Relaxed structures: HfTiVSe6

In HfTiVSe6, every Se atom was replaced by S or Te. Each began in the structure of HfTiVSe6, and the atoms and the lattice relaxed within its symmetry.

HfTiVSe6 (P3m1), spin-polarized, relaxed in rev-vdW-DF2 (VASP):
{"group": "P3m1", "cell": {"a": 3.564, "c": 18.004}, "sites": [["Hf", "1a", 0, 0, 0.3318], ["Se", "1b", "1/3", "2/3", 0.0787], ["Se", "1b", "1/3", "2/3", 0.4239], ["Se", "1b", "1/3", "2/3", 0.7564], ["Se", "1c", "2/3", "1/3", 0.2396], ["Se", "1c", "2/3", "1/3", 0.5864], ["Se", "1c", "2/3", "1/3", 0.915], ["Ti", "1a", 0, 0, 0.6714], ["V", "1a", 0, 0, 0.9968]]}

HfTiVS6 (P3m1), spin-polarized, relaxed in rev-vdW-DF2 (VASP):
{"group": "P3m1", "cell": {"a": 3.432, "c": 17.005}, "sites": [["Hf", "1a", 0, 0, 0.3317], ["S", "1b", "1/3", "2/3", 0.0764], ["S", "1b", "1/3", "2/3", 0.422], ["S", "1b", "1/3", "2/3", 0.7544], ["S", "1c", "2/3", "1/3", 0.2415], ["S", "1c", "2/3", "1/3", 0.5889], ["S", "1c", "2/3", "1/3", 0.9169], ["Ti", "1a", 0, 0, 0.6716], ["V", "1a", 0, 0, 0.9966]]}

HfTiVTe6 (P3m1), spin-polarized, unstable to distortion according to a learned potential, relaxed in r2SCAN+D3(BJ) (VASP):
{"group": "P3m1", "cell": {"a": 3.828, "c": 19.606}, "sites": [["Hf", "1a", 0, 0, 0.3315], ["Te", "1b", "1/3", "2/3", 0.0787], ["Te", "1b", "1/3", "2/3", 0.4235], ["Te", "1b", "1/3", "2/3", 0.757], ["Te", "1c", "2/3", "1/3", 0.2396], ["Te", "1c", "2/3", "1/3", 0.5864], ["Te", "1c", "2/3", "1/3", 0.9148], ["Ti", "1a", 0, 0, 0.6718], ["V", "1a", 0, 0, 0.9968]]}

HfTiVS6 (P3m1), held on the lattice of HfTiVSe6, spin-polarized, relaxed in r2SCAN+D3(BJ) (VASP):
{"group": "P3m1", "cell": {"a": 3.585, "c": 18.083}, "sites": [["Hf", "1a", 0, 0, 0.3315], ["S", "1b", "1/3", "2/3", 0.0666], ["S", "1b", "1/3", "2/3", 0.412], ["S", "1b", "1/3", "2/3", 0.7477], ["S", "1c", "2/3", "1/3", 0.251], ["S", "1c", "2/3", "1/3", 0.5996], ["S", "1c", "2/3", "1/3", 0.9231], ["Ti", "1a", 0, 0, 0.6737], ["V", "1a", 0, 0, 0.9948]]}

HfTiVS6 (P3m1), held on the lattice of HfTiVSe6, spin-polarized, relaxed in rev-vdW-DF2 (VASP):
{"group": "P3m1", "cell": {"a": 3.564, "c": 18.004}, "sites": [["Hf", "1a", 0, 0, 0.3308], ["S", "1b", "1/3", "2/3", 0.0685], ["S", "1b", "1/3", "2/3", 0.4132], ["S", "1b", "1/3", "2/3", 0.7489], ["S", "1c", "2/3", "1/3", 0.2484], ["S", "1c", "2/3", "1/3", 0.5979], ["S", "1c", "2/3", "1/3", 0.9231], ["Ti", "1a", 0, 0, 0.6734], ["V", "1a", 0, 0, 0.9958]]}
